Relaxed structures: InGaSe2

Sheets with different numbers of (0001) layers were taken from layered InGaSe2, stacked as in the bulk. Indices refer to the conventional cell of the ordered crystal (R3m). Each sheet stands free in vacuum, and its atoms and in-plane lattice relaxed.

A sheet of InGaSe2 (R3m), 1 layer, relaxed in PBE+D3(BJ) (Quantum ESPRESSO):
4
Lattice="3.8895 0 0 -1.9447 3.3684 0 0 0 18.1134" pbc="T T F"
Se 0 0 6.492
In 0 2.246 7.861
Ga 0 2.246 10.486
Se 0 0 11.623

A sheet of InGaSe2 (R3m), 2 layers, relaxed in PBE+D3(BJ) (Quantum ESPRESSO):
8
Lattice="3.8926 0 0 -1.9463 3.3711 0 0 0 26.2668" pbc="T T F"
Se 0 0 6.489
In 0 2.247 7.855
Ga 0 2.247 10.479
Se 0 0 11.61
Se 0 2.247 14.659
In 1.946 1.124 16.021
Ga 1.946 1.124 18.646
Se 0 2.247 19.779

A sheet of InGaSe2 (R3m), 3 layers, relaxed in PBE+D3(BJ) (Quantum ESPRESSO):
12
Lattice="3.8942 0 0 -1.9471 3.3725 0 0 0 34.4202" pbc="T T F"
Se 0 0 6.502
In 0 2.248 7.868
Ga 0 2.248 10.492
Se 0 0 11.622
Se 0 2.248 14.655
In 1.947 1.124 16.015
Ga 1.947 1.124 18.638
Se 0 2.248 19.766
Se 1.947 1.124 22.801
In 0 0 24.162
Ga 0 0 26.787
Se 1.947 1.124 27.919
